Crystal record: Y3ScIn2N6 (Pmmm)

This crystal was modelled from Sc2InN3 (Pmmm; itself made from ScN by substitution) by replacing 75% of the Sc by Y in an ordered pattern.

The geometry is from PBEsol (VASP, 520 eV cutoff) under symmetry constraints. Single-point runs followed with r2SCAN (VASP). Values from the machine-learned potential MACE-MPA-0 follow a separate relaxation.

Computing times, on virtual CPUs of a shared Intel Xeon server
Method | k-points | One run
PBEsol (VASP) | 8×5×3 | 3.7 min on 1 CPU
r2SCAN (VASP) | 8×5×3 | 5.3 min on 2 CPUs
MACE-MPA-0 | n/a | under 1 s on 1 CPU
One run is the wall time to compute the 12-atom cell from scratch, at fixed geometry with those k-points, plus any analysis of its bands, orbitals and charges, which differs between methods.

The crystal is orthorhombic (Pmmm). Its primitive cell in JSON:
{"lattice_angstrom": [[3.3598, 0.0, 0.0], [0.0, 4.7274, 0.0], [0.0, 0.0, 10.0532]], "species": ["N", "N", "N", "N", "N", "N", "Sc", "Y", "Y", "Y", "In", "In"], "fractional": [[0.0, 0.5, 0.0], [0.5, 0.0, 0.155], [0.0, 0.5, 0.333], [0.5, 0.0, 0.5], [0.0, 0.5, 0.667], [0.5, 0.0, 0.845], [0.0, 0.0, 0.0], [0.5, 0.5, 0.1658], [0.5, 0.5, 0.5], [0.5, 0.5, 0.8342], [0.0, 0.0, 0.3295], [0.0, 0.0, 0.6705]]}

Property | PBEsol | MACE-MPA-0 | r2SCAN
Band gap (eV) | 0.38 | n/a | 0.85
Formation energy (eV/atom) | −1.195 | −1.065 | n/a
Volume per atom (Å³) | 13.31 | 13.74 | n/a
Bulk modulus (GPa) | 173 | 155 | n/a

In PBEsol the gap is direct; the valence edge is mainly N p; the conduction edge is mainly In s and N s.

At 0 K, PBEsol finds no imaginary vibration at the zone centre, though MACE-MPA-0 finds it unstable, with imaginary vibration at the zone centre (down to 111i cm⁻¹). Its PBEsol energy of mixing from Sc2InN3 and Y2InN3 in the Pmmm structure is +25 meV/atom.